Relaxed structures: TaRhGe

Films of TaRhGe with (010) faces were cut to different thicknesses. Each has the bulk's composition, and bare surfaces. The in-plane lattice was held at the bulk's, and all atoms relaxed.

TaRhGe (Pnma), relaxed in r2SCAN (VASP):
{"group": "Pnma", "cell": {"a": 6.436, "b": 3.83, "c": 7.43}, "sites": [["Ge", "4c", 0.2401, 0.75, 0.6242], ["Rh", "4c", 0.1436, 0.25, 0.4368], ["Ta", "4c", 0.0279, 0.25, 0.8223]]}

TaRhGe (Pnma), relaxed in PBEsol (GPAW):
{"group": "Pnma", "cell": {"a": 6.397, "b": 3.832, "c": 7.406}, "sites": [["Ge", "4c", 0.2411, 0.75, 0.6238], ["Rh", "4c", 0.1439, 0.25, 0.4377], ["Ta", "4c", 0.0283, 0.25, 0.8209]]}

The (010) surface of TaRhGe (Pnma), 3.8 Å film, relaxed in r2SCAN (VASP):
12
Lattice="7.4305 0 0 0 6.4366 0 0 0 14.9134" pbc="T T F"
Ge 4.457 1.524 6.029
Ge 6.689 4.742 6.029
Rh 7.042 2.18 6.648
Rh 4.104 5.398 6.648
Ta 2.365 3.004 7.043
Ta 1.351 6.222 7.043
Ta 6.08 0.214 7.871
Ta 5.066 3.432 7.871
Rh 3.327 1.039 8.266
Rh 0.389 4.257 8.266
Ge 0.741 1.694 8.884
Ge 2.974 4.912 8.884

The (010) surface of TaRhGe (Pnma), 3.8 Å film, relaxed in PBEsol (GPAW):
12
Lattice="7.4061 0 0 0 6.397 0 0 0 14.9134" pbc="T T F"
Ge 4.465 1.508 6.018
Ge 6.644 4.706 6.018
Rh 7.033 2.164 6.655
Rh 4.076 5.362 6.655
Ta 2.356 3.001 7.03
Ta 1.347 6.199 7.03
Ta 6.059 0.198 7.883
Ta 5.05 3.396 7.883
Rh 3.33 1.035 8.258
Rh 0.373 4.233 8.258
Ge 0.762 1.691 8.895
Ge 2.941 4.889 8.895

The (010) surface of TaRhGe (Pnma), 5.7 Å film, relaxed in r2SCAN (VASP):
18
Lattice="7.4305 0 0 0 6.4366 0 0 0 16.8268" pbc="T T F"
Ge 4.704 1.617 6.287
Ge 6.442 4.835 6.287
Rh 7.121 2.407 6.444
Rh 4.025 5.625 6.444
Ta 2.442 2.905 6.784
Ta 1.274 6.123 6.784
Ta 5.829 0.051 8.413
Rh 3.138 1.013 8.413
Ge 0.617 1.618 8.413
Ta 5.316 3.269 8.413
Rh 0.577 4.231 8.413
Ge 3.098 4.836 8.413
Ta 2.442 2.905 10.043
Ta 1.274 6.123 10.043
Rh 7.121 2.407 10.383
Rh 4.025 5.625 10.383
Ge 4.704 1.617 10.54
Ge 6.442 4.835 10.54

The (010) surface of TaRhGe (Pnma), 5.7 Å film, relaxed in PBEsol (GPAW):
18
Lattice="7.4061 0 0 0 6.397 0 0 0 16.8268" pbc="T T F"
Ge 4.69 1.606 6.279
Ge 6.419 4.804 6.279
Rh 7.092 2.382 6.444
Rh 4.017 5.581 6.444
Ta 2.416 2.891 6.779
Ta 1.287 6.09 6.779
Ta 5.813 0.061 8.413
Rh 3.161 1.01 8.413
Ge 0.63 1.607 8.413
Ta 5.297 3.26 8.413
Rh 0.542 4.209 8.413
Ge 3.073 4.805 8.413
Ta 2.416 2.891 10.048
Ta 1.287 6.09 10.048
Rh 7.092 2.382 10.383
Rh 4.017 5.581 10.383
Ge 4.69 1.606 10.548
Ge 6.419 4.804 10.548

The (010) surface of TaRhGe (Pnma), 7.7 Å film, relaxed in r2SCAN (VASP):
24
Lattice="7.4305 0 0 0 6.4366 0 0 0 18.7402" pbc="T T F"
Ge 4.68 1.491 6.134
Ge 6.466 4.709 6.134
Rh 7.05 2.222 6.608
Rh 4.096 5.44 6.608
Ta 2.585 2.952 6.815
Ta 1.13 6.17 6.815
Ta 6.09 0.153 8.161
Ta 5.056 3.371 8.161
Rh 3.209 0.962 8.303
Rh 0.506 4.18 8.303
Ge 0.894 1.687 8.595
Ge 2.821 4.906 8.595
Ge 4.61 1.531 10.146
Ge 6.536 4.749 10.146
Rh 6.924 2.257 10.437
Rh 4.221 5.475 10.437
Ta 2.374 3.065 10.579
Ta 1.341 6.283 10.579
Ta 6.3 0.267 11.925
Ta 4.845 3.485 11.925
Rh 3.335 0.996 12.133
Rh 0.381 4.215 12.133
Ge 0.965 1.728 12.606
Ge 2.75 4.946 12.606

The (010) surface of TaRhGe (Pnma), 7.7 Å film, relaxed in PBEsol (GPAW):
24
Lattice="7.4061 0 0 0 6.397 0 0 0 18.7402" pbc="T T F"
Ge 4.679 1.487 6.135
Ge 6.43 4.686 6.135
Rh 7.047 2.215 6.597
Rh 4.062 5.413 6.597
Ta 2.552 2.935 6.808
Ta 1.151 6.134 6.808
Ta 6.057 0.15 8.179
Ta 5.053 3.348 8.179
Rh 3.21 0.957 8.301
Rh 0.493 4.156 8.301
Ge 0.892 1.67 8.593
Ge 2.811 4.868 8.593
Ge 4.595 1.529 10.148
Ge 6.514 4.727 10.148
Rh 6.913 2.241 10.439
Rh 4.196 5.44 10.439
Ta 2.354 3.049 10.561
Ta 1.349 6.247 10.561
Ta 6.255 0.263 11.932
Ta 4.854 3.462 11.932
Rh 3.344 0.984 12.144
Rh 0.359 4.182 12.144
Ge 0.976 1.711 12.605
Ge 2.727 4.91 12.605
